Relaxed structures: BiSb

In BiSb, every Bi atom was replaced by In or Sn. Each began in the structure of BiSb, and the atoms and the lattice relaxed within its symmetry.

BiSb (R3m), relaxed in PBEsol (VASP):
{"group": "R3m", "cell": {"a": 4.431, "c": 11.358}, "sites": [["Bi", "3a", 0, 0, 0.7636], ["Sb", "3a", 0, 0, 0.2364]]}

BiSb (R3m), relaxed in PBEsol+D3(BJ) (GPAW):
{"group": "R3m", "cell": {"a": 4.372, "c": 11.017}, "sites": [["Bi", "3a", 0, 0, 0.2394], ["Sb", "3a", 0, 0, 0.7606]]}

BiSb (R3m), relaxed in BEEF-vdW (VASP):
{"group": "R3m", "cell": {"a": 4.509, "c": 12.324}, "sites": [["Bi", "3a", 0, 0, 0.7693], ["Sb", "3a", 0, 0, 0.2307]]}

BiSb (R3m), relaxed in HSE06 (VASP):
{"group": "R3m", "cell": {"a": 4.419, "c": 11.78}, "sites": [["Bi", "3a", 0, 0, 0.7676], ["Sb", "3a", 0, 0, 0.2324]]}

BiSb (R3m), relaxed in vdW-DF-C09 (SIESTA):
{"group": "R3m", "cell": {"a": 4.463, "c": 11.48}, "sites": [["Bi", "3a", 0, 0, 0.2363], ["Sb", "3a", 0, 0, 0.7637]]}

InSb (R-3m), unstable to distortion according to a learned potential, relaxed in PBEsol (VASP):
{"group": "R-3m", "cell": {"a": 4.264, "c": 10.492}, "sites": [["In", "3b", 0, 0, 0.5], ["Sb", "3a", 0, 0, 0]]}

InSb (started in R-3m), unstable to distortion according to a learned potential, relaxed in PBEsol+D3(BJ) (GPAW):
{"group": "Fm-3m", "cell": {"a": 5.94}, "sites": [["In", "4a", 0, 0, 0], ["Sb", "4b", 0, 0, 0.5]]}

InSb (R-3m), unstable to distortion according to a learned potential, relaxed in BEEF-vdW (VASP):
{"group": "R-3m", "cell": {"a": 4.398, "c": 10.761}, "sites": [["In", "3b", 0, 0, 0.5], ["Sb", "3a", 0, 0, 0]]}

InSb (R-3m), unstable to distortion according to a learned potential, relaxed in r2SCAN (VASP):
{"group": "R-3m", "cell": {"a": 4.304, "c": 10.563}, "sites": [["In", "3b", 0, 0, 0.5], ["Sb", "3a", 0, 0, 0]]}

InSb (R-3m), unstable to distortion according to a learned potential, relaxed in HSE06 (VASP):
{"group": "R-3m", "cell": {"a": 4.321, "c": 10.34}, "sites": [["In", "3b", 0, 0, 0.5], ["Sb", "3a", 0, 0, 0]]}

InSb (R-3m), unstable to distortion according to a learned potential, relaxed in vdW-DF-C09 (SIESTA):
{"group": "R-3m", "cell": {"a": 4.296, "c": 10.58}, "sites": [["In", "3a", 0, 0, 0], ["Sb", "3b", 0, 0, 0.5]]}

SnSb (Fm-3m), relaxed in PBEsol (VASP):
{"group": "Fm-3m", "cell": {"a": 6.09}, "sites": [["Sb", "4a", 0, 0, 0], ["Sn", "4b", 0, 0, 0.5]]}

SnSb (Fm-3m), relaxed in PBEsol+D3(BJ) (GPAW):
{"group": "Fm-3m", "cell": {"a": 5.998}, "sites": [["Sb", "4a", 0, 0, 0], ["Sn", "4b", 0, 0, 0.5]]}

SnSb (Fm-3m), relaxed in BEEF-vdW (VASP):
{"group": "Fm-3m", "cell": {"a": 6.249}, "sites": [["Sb", "4b", 0, 0, 0.5], ["Sn", "4a", 0, 0, 0]]}

SnSb (started in Fm-3m), relaxed in HSE06 (VASP):
{"group": "R-3m", "cell": {"a": 4.32, "c": 10.59}, "sites": [["Sb", "3b", 0, 0, 0.5], ["Sn", "3a", 0, 0, 0]]}

SnSb (started in Fm-3m), relaxed in vdW-DF-C09 (SIESTA):
{"group": "R-3m", "cell": {"a": 4.35, "c": 10.664}, "sites": [["Sb", "3a", 0, 0, 0], ["Sn", "3b", 0, 0, 0.5]]}

InSb (R3m), held on the lattice of BiSb, relaxed in PBEsol (VASP):
{"group": "R3m", "cell": {"a": 4.432, "c": 11.38}, "sites": [["In", "3a", 0, 0, 0.25], ["Sb", "3a", 0, 0, 0.75]]}

InSb (started in R3m), held on the lattice of BiSb, relaxed in PBEsol+D3(BJ) (GPAW):
{"group": "R-3m", "cell": {"a": 4.372, "c": 11.049}, "sites": [["In", "3b", 0, 0, 0.5], ["Sb", "3a", 0, 0, 0]]}

InSb (R3m), held on the lattice of BiSb, relaxed in BEEF-vdW (VASP):
{"group": "R3m", "cell": {"a": 4.509, "c": 12.319}, "sites": [["In", "3a", 0, 0, 0.75], ["Sb", "3a", 0, 0, 0.25]]}

InSb (R3m), held on the lattice of BiSb, relaxed in r2SCAN (VASP):
{"group": "R3m", "cell": {"a": 4.45, "c": 11.963}, "sites": [["In", "3a", 0, 0, 0.25], ["Sb", "3a", 0, 0, 0.75]]}

InSb (R3m), held on the lattice of BiSb, relaxed in HSE06 (VASP):
{"group": "R3m", "cell": {"a": 4.42, "c": 11.781}, "sites": [["In", "3a", 0, 0, 0.75], ["Sb", "3a", 0, 0, 0.25]]}

InSb (started in R3m), held on the lattice of BiSb, relaxed in vdW-DF-C09 (SIESTA):
{"group": "R-3m", "cell": {"a": 4.464, "c": 11.508}, "sites": [["In", "3b", 0, 0, 0.5], ["Sb", "3a", 0, 0, 0]]}
